Computed properties of Nb2WReTe8 (Pmm2)

Nb2WReTe8 was derived from Nb2WReSe8 (Pmm2; itself made from WSe2 by substitution) by replacing Se by Te.

Structure relaxed by r2SCAN+rVV10 in a DFT program. Also run on that structure: the hybrid HSE06 and all-electron LDA+SOC (Elk). Relaxed separately: rVV10.

Computing times, on virtual CPUs of a shared AMD EPYC server
Method | k-points | One run
r2SCAN+rVV10 | 9×3×5 | 1.7 min on 2 CPUs
rVV10 | 9×3×5 | 2.1 min on 1 CPU
LDA+SOC (Elk) | 9×3×5 | not given
r2SCAN | 9×3×5 | 99 s on 1 CPU
HSE06 | 9×3×5 | 3.4 min on 8 CPUs
PBEsol+DMFT (w2dynamics) | 10×6×2 | not given
One run is the wall time to compute the 12-atom cell from scratch, at fixed geometry with those k-points, plus any analysis of its bands, orbitals and charges, which differs between methods. DMFT's k-points and times are for primitive cells, which can have fewer atoms, and one run covers its bands and all the iterations of its loop.

HSE06 tends to make a metal's bands too wide and its moments too large, so a GGA is often nearer to measurement. The density of states is a broadened average over interpolated bands, and can be 20% or more from the value at the Fermi level itself.

Property | Method and value
Formation energy (eV/atom) | r2SCAN+rVV10 gives −0.249, rVV10 gives −0.120
Volume per atom (Å³) | r2SCAN+rVV10 gives 26.32, rVV10 gives 27.24
Bulk modulus (GPa) | r2SCAN+rVV10 gives 39, rVV10 gives 39
Density of states within 0.4 eV of E_F (states/eV per atom) | r2SCAN+rVV10 gives 0.51, HSE06 gives 0.38, rVV10 gives 0.59, LDA+SOC gives 0.58
Shear modulus (GPa) | r2SCAN+rVV10 gives 27, rVV10 gives 23
Highest phonon at Γ (cm⁻¹) | rVV10 gives 244

It has no band gap in r2SCAN+rVV10. It has none in HSE06 either. Dynamical mean-field theory (PBEsol+DMFT in w2dynamics; U = 3 eV and J = 0.48 eV on Nb d; a static U of 2 eV on Te p) describes the paramagnet at 600 K. Such results depend on U and J, and some true Mott insulators stay metals. The paramagnet is a Fermi liquid. It has a mass enhancement of 1.1 and no large unscreened d moment.

At 0 K, rVV10 finds no imaginary vibration at the zone centre.

Orthorhombic, Pmm2 (No. 25), with a = 3.645 Å, b = 13.861 Å, c = 6.252 Å
Te 2h (1/2, 0.1210, 0.172), 2g (0, 0.3643, 0.330), 2g (0, 0.1292, 0.667), 2h (1/2, 0.3707, 0.833)
Nb 1d (1/2, 1/2, 0.178), 1b (0, 1/2, 0.653)
W 1c (1/2, 0, 0.822)
Re 1a (0, 0, 0.346)